Relaxed structures: Ti4AlN3

The amount of Cr in Ti4AlN3 was varied, by putting it in place of one Al atom in cells of 64 and 32 atoms. In each cell the atoms and the lattice relaxed.

Ti4AlN3 (P63/mmc), relaxed in HSE12 (our DFT code):
{"group": "P6_3/mmc", "cell": {"a": 2.958, "c": 23.214}, "sites": [["Al", "2c", "1/3", "2/3", 0.25], ["N", "2a", 0, 0, 0], ["N", "4f", "1/3", "2/3", 0.6051], ["Ti", "4e", 0, 0, 0.1546], ["Ti", "4f", "1/3", "2/3", 0.0543]]}

Cr substituting for Al in Ti4AlN3 (P63/mmc), 12.5% Cr, spin-polarized, relaxed in r2SCAN (our DFT code):
{"group": "P-6m2", "cell": {"a": 5.955, "c": 23.486}, "sites": [["Al", "1f", "2/3", "1/3", 0.5], ["Al", "3j", 0.0006, 0.5003, 0], ["Al", "3k", 0.1667, 0.3334, 0.5], ["Cr", "1a", 0, 0, 0], ["N", "2g", 0, 0, 0.3557], ["N", "2h", "1/3", "2/3", 0.2507], ["N", "2i", "2/3", "1/3", 0.1456], ["N", "6n", 0.1671, 0.3343, 0.1454], ["N", "6n", 0.3334, 0.1667, 0.2507], ["N", "6n", 0.5, 0, 0.3556], ["Ti", "2g", 0, 0, 0.1966], ["Ti", "2h", "1/3", "2/3", 0.0965], ["Ti", "2h", "1/3", "2/3", 0.4048], ["Ti", "2i", "2/3", "1/3", 0.3045], ["Ti", "6n", 0.1667, 0.3333, 0.3043], ["Ti", "6n", 0.3332, 0.1666, 0.0966], ["Ti", "6n", 0.3334, 0.1667, 0.4048], ["Ti", "6n", 0.5001, 0.0002, 0.1969]]}

Cr substituting for Al in Ti4AlN3 (P63/mmc), 12.5% Cr, spin-polarized, relaxed in PBEsol (our DFT code):
{"group": "P-6m2", "cell": {"a": 5.92, "c": 23.306}, "sites": [["Al", "1f", "2/3", "1/3", 0.5], ["Al", "3j", 0.0006, 0.5003, 0], ["Al", "3k", "1/6", 0.3333, 0.5], ["Cr", "1a", 0, 0, 0], ["N", "2g", 0, 0, 0.3558], ["N", "2h", "1/3", "2/3", 0.2503], ["N", "2i", "2/3", "1/3", 0.1449], ["N", "6n", 0.167, 0.334, 0.1449], ["N", "6n", 0.3334, 0.1667, 0.2504], ["N", "6n", 0.5, 0.0001, 0.3557], ["Ti", "2g", 0, 0, 0.1965], ["Ti", "2h", "1/3", "2/3", 0.0966], ["Ti", "2h", "1/3", "2/3", 0.4042], ["Ti", "2i", "2/3", "1/3", 0.3042], ["Ti", "6n", 0.1667, 0.3333, 0.304], ["Ti", "6n", 0.3324, 0.1662, 0.0964], ["Ti", "6n", 0.3334, 0.1667, 0.4043], ["Ti", "6n", 0.5001, 0.0001, 0.1966]]}

Cr substituting for Al in Ti4AlN3 (P63/mmc), 12.5% Cr, spin-polarized, relaxed in r2SCAN+rVV10 (our DFT code):
{"group": "P-6m2", "cell": {"a": 5.944, "c": 23.445}, "sites": [["Al", "1f", "2/3", "1/3", 0.5], ["Al", "3j", 0.0008, 0.5004, 0], ["Al", "3k", 0.1667, 0.3334, 0.5], ["Cr", "1a", 0, 0, 0], ["N", "2g", 0, 0, 0.3557], ["N", "2h", "1/3", "2/3", 0.2507], ["N", "2i", "2/3", "1/3", 0.1456], ["N", "6n", 0.1671, 0.3342, 0.1454], ["N", "6n", 0.3333, 0.1667, 0.2507], ["N", "6n", 0.5, 0, 0.3556], ["Ti", "2g", 0, 0, 0.1966], ["Ti", "2h", "1/3", "2/3", 0.0964], ["Ti", "2h", "1/3", "2/3", 0.4048], ["Ti", "2i", "2/3", "1/3", 0.3045], ["Ti", "6n", 0.1666, 0.3333, 0.3042], ["Ti", "6n", 0.3333, 0.1666, 0.0966], ["Ti", "6n", 0.3334, 0.1667, 0.4049], ["Ti", "6n", 0.5001, 0.0002, 0.1969]]}

Cr substituting for Al in Ti4AlN3 (P63/mmc), 25% Cr, spin-polarized, relaxed in r2SCAN (our DFT code):
{"group": "P-6m2", "cell": {"a": 2.978, "c": 46.864}, "sites": [["Al", "1b", 0, 0, 0.5], ["Al", "2h", "1/3", "2/3", 0.2502], ["Cr", "1a", 0, 0, 0], ["N", "2g", 0, 0, 0.1779], ["N", "2g", 0, 0, 0.3225], ["N", "2h", "1/3", "2/3", 0.0728], ["N", "2h", "1/3", "2/3", 0.4277], ["N", "2i", "2/3", "1/3", 0.1254], ["N", "2i", "2/3", "1/3", 0.3751], ["Ti", "2g", 0, 0, 0.0985], ["Ti", "2g", 0, 0, 0.4019], ["Ti", "2h", "1/3", "2/3", 0.1521], ["Ti", "2h", "1/3", "2/3", 0.3483], ["Ti", "2i", "2/3", "1/3", 0.0477], ["Ti", "2i", "2/3", "1/3", 0.2025], ["Ti", "2i", "2/3", "1/3", 0.298], ["Ti", "2i", "2/3", "1/3", 0.4522]]}

Cr substituting for Al in Ti4AlN3 (P63/mmc), 25% Cr, spin-polarized, relaxed in PBEsol (our DFT code):
{"group": "P-6m2", "cell": {"a": 2.959, "c": 46.376}, "sites": [["Al", "1b", 0, 0, 0.5], ["Al", "2h", "1/3", "2/3", 0.2491], ["Cr", "1a", 0, 0, 0], ["N", "2g", 0, 0, 0.1766], ["N", "2g", 0, 0, 0.3216], ["N", "2h", "1/3", "2/3", 0.0711], ["N", "2h", "1/3", "2/3", 0.4275], ["N", "2i", "2/3", "1/3", 0.1237], ["N", "2i", "2/3", "1/3", 0.3745], ["Ti", "2g", 0, 0, 0.097], ["Ti", "2g", 0, 0, 0.4014], ["Ti", "2h", "1/3", "2/3", 0.1506], ["Ti", "2h", "1/3", "2/3", 0.3476], ["Ti", "2i", "2/3", "1/3", 0.0459], ["Ti", "2i", "2/3", "1/3", 0.2009], ["Ti", "2i", "2/3", "1/3", 0.2973], ["Ti", "2i", "2/3", "1/3", 0.4518]]}

Cr substituting for Al in Ti4AlN3 (P63/mmc), 25% Cr, spin-polarized, relaxed in optPBE-vdW (VASP):
{"group": "P-6m2", "cell": {"a": 3.0, "c": 46.899}, "sites": [["Al", "1b", 0, 0, 0.5], ["Al", "2h", "1/3", "2/3", 0.2493], ["Cr", "1a", 0, 0, 0], ["N", "2g", 0, 0, 0.177], ["N", "2g", 0, 0, 0.3216], ["N", "2h", "1/3", "2/3", 0.0713], ["N", "2h", "1/3", "2/3", 0.4276], ["N", "2i", "2/3", "1/3", 0.124], ["N", "2i", "2/3", "1/3", 0.3746], ["Ti", "2g", 0, 0, 0.0972], ["Ti", "2g", 0, 0, 0.4016], ["Ti", "2h", "1/3", "2/3", 0.1509], ["Ti", "2h", "1/3", "2/3", 0.3477], ["Ti", "2i", "2/3", "1/3", 0.0458], ["Ti", "2i", "2/3", "1/3", 0.2014], ["Ti", "2i", "2/3", "1/3", 0.2971], ["Ti", "2i", "2/3", "1/3", 0.4522]]}

Cr substituting for Al in Ti4AlN3 (P63/mmc), 25% Cr, spin-polarized, relaxed in r2SCAN+rVV10 (our DFT code):
{"group": "P-6m2", "cell": {"a": 2.972, "c": 46.776}, "sites": [["Al", "1b", 0, 0, 0.5], ["Al", "2h", "1/3", "2/3", 0.2501], ["Cr", "1a", 0, 0, 0], ["N", "2g", 0, 0, 0.1777], ["N", "2g", 0, 0, 0.3225], ["N", "2h", "1/3", "2/3", 0.0727], ["N", "2h", "1/3", "2/3", 0.4276], ["N", "2i", "2/3", "1/3", 0.1252], ["N", "2i", "2/3", "1/3", 0.375], ["Ti", "2g", 0, 0, 0.0983], ["Ti", "2g", 0, 0, 0.4019], ["Ti", "2h", "1/3", "2/3", 0.152], ["Ti", "2h", "1/3", "2/3", 0.3482], ["Ti", "2i", "2/3", "1/3", 0.0475], ["Ti", "2i", "2/3", "1/3", 0.2024], ["Ti", "2i", "2/3", "1/3", 0.2979], ["Ti", "2i", "2/3", "1/3", 0.4522]]}
